Relaxed structures: Ag4Cl3Br

In Ag4Cl3Br, one Cl atom in 12 (site 2 of 2) was replaced by S, Se or Te. All runs used one cell of 32 atoms, in which the atoms and the lattice relaxed.

Ag4Cl3Br (I-42m), relaxed in PBEsol:
{"group": "I-42m", "cell": {"a": 5.949, "c": 11.891}, "sites": [["Ag", "8i", 0.2425, 0.2425, 0.6286], ["Br", "2a", 0, 0, 0], ["Cl", "2b", 0, 0, 0.5], ["Cl", "4d", 0, 0.5, 0.25]]}

Ag4Cl3Br (I-42m), relaxed in r2SCANh:
{"group": "I-42m", "cell": {"a": 6.058, "c": 12.112}, "sites": [["Ag", "8i", 0.2423, 0.2423, 0.6286], ["Br", "2a", 0, 0, 0], ["Cl", "2b", 0, 0, 0.5], ["Cl", "4d", 0, 0.5, 0.25]]}

Ag4Cl3Br (I-42m), relaxed in HSE06:
{"group": "I-42m", "cell": {"a": 6.113, "c": 12.228}, "sites": [["Ag", "8i", 0.2433, 0.2433, 0.6281], ["Br", "2a", 0, 0, 0], ["Cl", "2b", 0, 0, 0.5], ["Cl", "4d", 0, 0.5, 0.25]]}

S substituting for Cl (site 2 of 2) in Ag4Cl3Br (I-42m), 1 in 12, spin-polarized, relaxed in r2SCAN:
{"group": "I-4", "cell": {"a": 8.254, "c": 25.5}, "sites": [["Ag", "8g", 0.008, 0.7424, 0.8147], ["Ag", "8g", 0.0083, 0.222, 0.0599], ["Ag", "8g", 0.0088, 0.7575, 0.3085], ["Ag", "8g", 0.01, 0.2626, 0.5572], ["Br", "8g", 0.2435, 0.2452, 0.3759], ["Cl", "2b", 0, 0, 0.5], ["Cl", "2c", 0, 0.5, 0.25], ["Cl", "2d", 0, 0.5, 0.75], ["Cl", "4e", 0, 0, 0.245], ["Cl", "4f", 0, 0.5, 0.0083], ["Cl", "8g", 0.2433, 0.752, 0.3759], ["S", "2a", 0, 0, 0]]}

S substituting for Cl (site 2 of 2) in Ag4Cl3Br (I-42m), 1 in 12, spin-polarized, relaxed in PBEsol:
{"group": "I-4", "cell": {"a": 8.21, "c": 24.603}, "sites": [["Ag", "8g", 0.007, 0.7429, 0.8147], ["Ag", "8g", 0.008, 0.2245, 0.0598], ["Ag", "8g", 0.0086, 0.2609, 0.5576], ["Ag", "8g", 0.0087, 0.7569, 0.3083], ["Br", "8g", 0.2431, 0.2462, 0.3757], ["Cl", "2b", 0, 0, 0.5], ["Cl", "2c", 0, 0.5, 0.25], ["Cl", "2d", 0, 0.5, 0.75], ["Cl", "4e", 0, 0, 0.2451], ["Cl", "4f", 0, 0.5, 0.0072], ["Cl", "8g", 0.2439, 0.7523, 0.3756], ["S", "2a", 0, 0, 0]]}

S substituting for Cl (site 2 of 2) in Ag4Cl3Br (I-42m), 1 in 12, spin-polarized, relaxed in r2SCANh (doubtful):
{"group": "I-4", "cell": {"a": 8.281, "c": 25.487}, "sites": [["Ag", "8g", 0.0075, 0.2248, 0.0594], ["Ag", "8g", 0.008, 0.7552, 0.3093], ["Ag", "8g", 0.0081, 0.7447, 0.8138], ["Ag", "8g", 0.0106, 0.2596, 0.558], ["Br", "8g", 0.2455, 0.2461, 0.3759], ["Cl", "2b", 0, 0, 0.5], ["Cl", "2c", 0, 0.5, 0.25], ["Cl", "2d", 0, 0.5, 0.75], ["Cl", "4e", 0, 0, 0.2465], ["Cl", "4f", 0, 0.5, 0.0068], ["Cl", "8g", 0.2448, 0.75, 0.3758], ["S", "2a", 0, 0, 0]]}

S substituting for Cl (site 2 of 2) in Ag4Cl3Br (I-42m), 1 in 12, spin-polarized, relaxed in HSE06 (doubtful):
{"group": "I-4", "cell": {"a": 8.54, "c": 24.774}, "sites": [["Ag", "8g", 0.0063, 0.7504, 0.3112], ["Ag", "8g", 0.0068, 0.2316, 0.0566], ["Ag", "8g", 0.0072, 0.7494, 0.812], ["Ag", "8g", 0.0073, 0.2535, 0.5604], ["Br", "8g", 0.2488, 0.7494, 0.1242], ["Cl", "2b", 0, 0, 0.5], ["Cl", "2c", 0, 0.5, 0.25], ["Cl", "2d", 0, 0.5, 0.75], ["Cl", "4e", 0, 0, 0.2498], ["Cl", "4f", 0, 0.5, 0.0033], ["Cl", "8g", 0.2474, 0.2516, 0.1241], ["S", "2a", 0, 0, 0]]}

Se substituting for Cl (site 2 of 2) in Ag4Cl3Br (I-42m), 1 in 12, spin-polarized, relaxed in r2SCAN:
{"group": "I-4", "cell": {"a": 8.314, "c": 25.383}, "sites": [["Ag", "8g", 0.0068, 0.7393, 0.8157], ["Ag", "8g", 0.0082, 0.7606, 0.3064], ["Ag", "8g", 0.0092, 0.2328, 0.0626], ["Ag", "8g", 0.0101, 0.2604, 0.5575], ["Br", "8g", 0.2404, 0.2431, 0.3751], ["Cl", "2b", 0, 0, 0.5], ["Cl", "2c", 0, 0.5, 0.25], ["Cl", "2d", 0, 0.5, 0.75], ["Cl", "4e", 0, 0, 0.2425], ["Cl", "4f", 0, 0.5, 0.0069], ["Cl", "8g", 0.2408, 0.7552, 0.3746], ["Se", "2a", 0, 0, 0]]}

Se substituting for Cl (site 2 of 2) in Ag4Cl3Br (I-42m), 1 in 12, spin-polarized, relaxed in PBEsol:
{"group": "I-4", "cell": {"a": 8.258, "c": 24.551}, "sites": [["Ag", "8g", 0.006, 0.7401, 0.8156], ["Ag", "8g", 0.007, 0.7598, 0.3064], ["Ag", "8g", 0.0088, 0.2588, 0.5579], ["Ag", "8g", 0.0101, 0.2354, 0.0625], ["Br", "8g", 0.2407, 0.2446, 0.375], ["Cl", "2b", 0, 0, 0.5], ["Cl", "2c", 0, 0.5, 0.25], ["Cl", "2d", 0, 0.5, 0.75], ["Cl", "4e", 0, 0, 0.2427], ["Cl", "4f", 0, 0.5, 0.0057], ["Cl", "8g", 0.2412, 0.7557, 0.3742], ["Se", "2a", 0, 0, 0]]}

Se substituting for Cl (site 2 of 2) in Ag4Cl3Br (I-42m), 1 in 12, spin-polarized, relaxed in r2SCANh (doubtful):
{"group": "I-4", "cell": {"a": 8.342, "c": 25.379}, "sites": [["Ag", "8g", 0.0069, 0.7423, 0.8145], ["Ag", "8g", 0.0077, 0.2357, 0.062], ["Ag", "8g", 0.0081, 0.7578, 0.3075], ["Ag", "8g", 0.0107, 0.2576, 0.5582], ["Br", "8g", 0.2426, 0.2438, 0.375], ["Cl", "2b", 0, 0, 0.5], ["Cl", "2c", 0, 0.5, 0.25], ["Cl", "2d", 0, 0.5, 0.75], ["Cl", "4e", 0, 0, 0.2445], ["Cl", "4f", 0, 0.5, 0.0055], ["Cl", "8g", 0.243, 0.7529, 0.3746], ["Se", "2a", 0, 0, 0]]}

Se substituting for Cl (site 2 of 2) in Ag4Cl3Br (I-42m), 1 in 12, spin-polarized, relaxed in HSE06 (doubtful):
{"group": "I-4", "cell": {"a": 8.542, "c": 24.986}, "sites": [["Ag", "8g", 0.0061, 0.2397, 0.0604], ["Ag", "8g", 0.0067, 0.747, 0.8127], ["Ag", "8g", 0.0071, 0.7531, 0.3094], ["Ag", "8g", 0.0077, 0.253, 0.5599], ["Br", "8g", 0.2465, 0.2475, 0.3747], ["Cl", "2b", 0, 0, 0.5], ["Cl", "2c", 0, 0.5, 0.25], ["Cl", "2d", 0, 0.5, 0.75], ["Cl", "4e", 0, 0, 0.2477], ["Cl", "4f", 0, 0.5, 0.003], ["Cl", "8g", 0.2465, 0.7507, 0.3748], ["Se", "2a", 0, 0, 0]]}

Te substituting for Cl (site 2 of 2) in Ag4Cl3Br (I-42m), 1 in 12, spin-polarized, relaxed in r2SCAN:
{"group": "I-4", "cell": {"a": 8.404, "c": 25.118}, "sites": [["Ag", "8g", 0.0031, 0.7327, 0.8183], ["Ag", "8g", 0.0064, 0.7669, 0.3024], ["Ag", "8g", 0.0116, 0.259, 0.5574], ["Ag", "8g", 0.012, 0.2445, 0.067], ["Br", "8g", 0.2334, 0.2398, 0.3743], ["Cl", "2b", 0, 0, 0.5], ["Cl", "2c", 0, 0.5, 0.25], ["Cl", "2d", 0, 0.5, 0.75], ["Cl", "4e", 0, 0, 0.2372], ["Cl", "4f", 0, 0.5, 0.006], ["Cl", "8g", 0.2363, 0.7605, 0.3721], ["Te", "2a", 0, 0, 0]]}

Te substituting for Cl (site 2 of 2) in Ag4Cl3Br (I-42m), 1 in 12, spin-polarized, relaxed in PBEsol:
{"group": "I-4", "cell": {"a": 8.309, "c": 24.512}, "sites": [["Ag", "8g", 0.0051, 0.7351, 0.8174], ["Ag", "8g", 0.0061, 0.7646, 0.3032], ["Ag", "8g", 0.0086, 0.2577, 0.5579], ["Ag", "8g", 0.0116, 0.2469, 0.0668], ["Br", "8g", 0.2362, 0.2413, 0.3738], ["Cl", "2b", 0, 0, 0.5], ["Cl", "2c", 0, 0.5, 0.25], ["Cl", "2d", 0, 0.5, 0.75], ["Cl", "4e", 0, 0, 0.2388], ["Cl", "4f", 0, 0.5, 0.0049], ["Cl", "8g", 0.2369, 0.7607, 0.3724], ["Te", "2a", 0, 0, 0]]}

Te substituting for Cl (site 2 of 2) in Ag4Cl3Br (I-42m), 1 in 12, spin-polarized, relaxed in r2SCANh (doubtful):
{"group": "I-4", "cell": {"a": 8.441, "c": 25.084}, "sites": [["Ag", "8g", 0.0029, 0.7364, 0.8168], ["Ag", "8g", 0.0068, 0.7636, 0.3037], ["Ag", "8g", 0.0105, 0.2469, 0.0667], ["Ag", "8g", 0.0122, 0.2569, 0.5578], ["Br", "8g", 0.2359, 0.2399, 0.3743], ["Cl", "2b", 0, 0, 0.5], ["Cl", "2c", 0, 0.5, 0.25], ["Cl", "2d", 0, 0.5, 0.75], ["Cl", "4e", 0, 0, 0.2395], ["Cl", "4f", 0, 0.5, 0.005], ["Cl", "8g", 0.2391, 0.7587, 0.3723], ["Te", "2a", 0, 0, 0]]}

Te substituting for Cl (site 2 of 2) in Ag4Cl3Br (I-42m), 1 in 12, spin-polarized, relaxed in HSE06 (doubtful):
{"group": "I-4", "cell": {"a": 8.583, "c": 25.048}, "sites": [["Ag", "8g", 0.0058, 0.744, 0.8136], ["Ag", "8g", 0.0067, 0.7566, 0.3071], ["Ag", "8g", 0.0075, 0.2497, 0.0651], ["Ag", "8g", 0.0075, 0.2532, 0.5594], ["Br", "8g", 0.2432, 0.2434, 0.3736], ["Cl", "2b", 0, 0, 0.5], ["Cl", "2c", 0, 0.5, 0.25], ["Cl", "2d", 0, 0.5, 0.75], ["Cl", "4e", 0, 0, 0.2449], ["Cl", "4f", 0, 0.5, 0.0032], ["Cl", "8g", 0.2437, 0.7558, 0.3732], ["Te", "2a", 0, 0, 0]]}
